Cubic Cs2LiAlH6 from first principles

Cs2LiAlH6 was modelled from Cs2NaAlH6 (Fm-3m) by replacing Na by Li.

How was it computed?
The geometry is from PBEsol (Quantum ESPRESSO, 50 Ry cutoff) under symmetry constraints. Single-point runs followed with G0W0@PBE (VASP). Values from the machine-learned potential SevenNet-l3i5 follow a separate relaxation.

Computing times, on virtual CPUs of a shared server
Method | k-points | One run
PBEsol (Quantum ESPRESSO) | 7×7×7 | 3.7 min on 1 CPU
HSE03 (VASP) | 4×4×4 | not given
G0W0@PBE (VASP) | 3×3×3 | not given
SevenNet-l3i5 | n/a | 1.1 s on 1 CPU
One run is the wall time to compute the 10-atom cell from scratch, at fixed geometry with those k-points, plus any analysis of its bands, orbitals and charges, which differs between methods.

A machine-learned potential finds that this structure, once disturbed, distorts and gains at least 15 meV per atom. The G0W0@PBE k-mesh misses a band edge, which was reached by a step of 0.15 eV along the PBEsol bands.

Where are the atoms?
data_Cs2LiAlH6
_symmetry_space_group_name_H-M 'Fm-3m'
_symmetry_Int_Tables_number 225
_cell_length_a 8.293
_cell_length_b 8.293
_cell_length_c 8.293
_cell_angle_alpha 90
_cell_angle_beta 90
_cell_angle_gamma 90
loop_
_atom_site_label
_atom_site_fract_x
_atom_site_fract_y
_atom_site_fract_z
H1 0 0 0.2178
Li1 0 0 0.5
Al1 0 0 0
Cs1 0.25 0.25 0.25

What does the calculation predict?
Band gap (eV): PBEsol gives 2.08, G0W0@PBE gives 4.10
Formation energy (eV/atom): PBEsol gives −0.289, SevenNet-l3i5 gives −0.181
Volume per atom (Å³): PBEsol gives 14.26, SevenNet-l3i5 gives 15.15
Bulk modulus (GPa): PBEsol gives 28

In PBEsol the gap is indirect; the valence edge is mainly H s; the conduction edge is mainly Al s and Li s.

What is known of its stability?
At 0 K, PBEsol finds no imaginary vibration at the zone centre, though SevenNet-l3i5 finds it unstable, with imaginary vibration at the zone centre (down to 239i cm⁻¹).